Crystal record: V4InO10 (C2/m)

The starting structure is that of V4TlO10 (C2/m), with Tl replaced by In.

Method
VASP relaxed the atoms and the lattice in PBE+U, with PBE PAW potentials (O, V_pv, In_d), a 520 eV cutoff, Gaussian smearing of 0.05 eV, U = 3.25 eV on V d and 7×7×3 k-points along the computed cell's own vectors. r2SCAN was run once at that geometry, with no U, from the same starting spins. The spins are collinear and spin–orbit coupling is left out, so no moment has an orbital part. An atom's moment is the part within a sphere round it, so the atoms' moments needn't add up to the cell's. In a test, such moments on V to Ni lay typically 0.2 to 0.4 μB from measured ordered moments. In a test, a search of spin orders like the one below ended with antiparallel spins for three in four known antiferromagnets, and with parallel ones for seven in eight ferromagnets.

Computing times, on virtual CPUs of a shared Intel Xeon server
Method | k-points | Work | Runs | Total CPU time
PBE+U (VASP) | 7×7×3 | 1 cell of 15 atoms, relaxed | 6 | 5.4 h
r2SCAN (VASP) | 7×7×3 | 1 cell of 15 atoms, fixed geometry | 1 | 2.1 h
A total includes any relaxation, mostly from another method's geometry, and further runs for band edges, spin states, other properties or references, whose cells and meshes can differ.

A machine-learned potential finds that the relaxed structure, once disturbed, distorts and gains about 10 meV per atom or more. In a metal, r2SCAN tends to overstate moments. The PBE+U formation energy is against the pure elements, each relaxed by the same method but with no U on V. It includes the fitted corrections of Wang et al. (2021) that the Materials Project uses: −0.687 eV for each O and −1.700 eV for each V. In a test on known compounds, such values lay typically 0.05 eV per atom from measured enthalpies, and over 0.18 in one case of ten. It doesn't show whether the crystal is stable against other compounds.

Structure
The crystal is monoclinic (C2/m). Its 15-atom cell in extended XYZ format, in Å:
15
Lattice="5.8777 -1.8534 -0.0049 5.8777 1.8534 -0.0049 -1.8603 0 9.7434" pbc="T T T"
O 9.305 0 3.195
O 0.591 0 6.539
O 7.084 0 8.572
O 2.811 0 1.161
O 10.815 0 0.918
O 2.829 0 8.454
O 7.066 0 1.279
O -0.92 0 8.816
O 9.352 0 6.574
O 0.543 0 3.159
V 9.143 0 8.2
V 0.752 0 1.533
V 0.854 0 8.155
V 9.041 0 1.578
In 4.948 0 4.867

Spin moments in μB, in the same order of atoms:
PBE+U: −0.06 −0.06 −0.04 −0.04 −0.06 −0.02 −0.02 −0.06 −0.02 −0.02 0.17 0.17 0.52 0.52 −0.01
r2SCAN: −0.06 −0.06 −0.02 −0.02 −0.06 −0.01 −0.01 −0.06 −0.02 −0.02 0.21 0.21 0.44 0.44 −0.01

Results
Net spin moment of the 15-atom cell: PBE+U gives 1.00 μB, r2SCAN gives 1.00 μB
Formation energy: PBE+U gives −2.198 eV/atom
Volume: PBE+U gives 14.15 Å³ per atom

In PBE+U the state given has parallel spins, and no gap or one of under 0.1 eV. Its spins started with sizes of 3 μB on V. The crystal was first relaxed from a start with parallel spins, and one other pattern of signs was then tried at that geometry. The first state is the one given. The other had antiparallel spins that cancel, and lay within 1 meV per atom of V of it, above or below. So small a difference leaves the true order open. The relaxation kept the symmetry of the atoms and their starting spins. Any distortions of under 0.02 Å were then averaged out.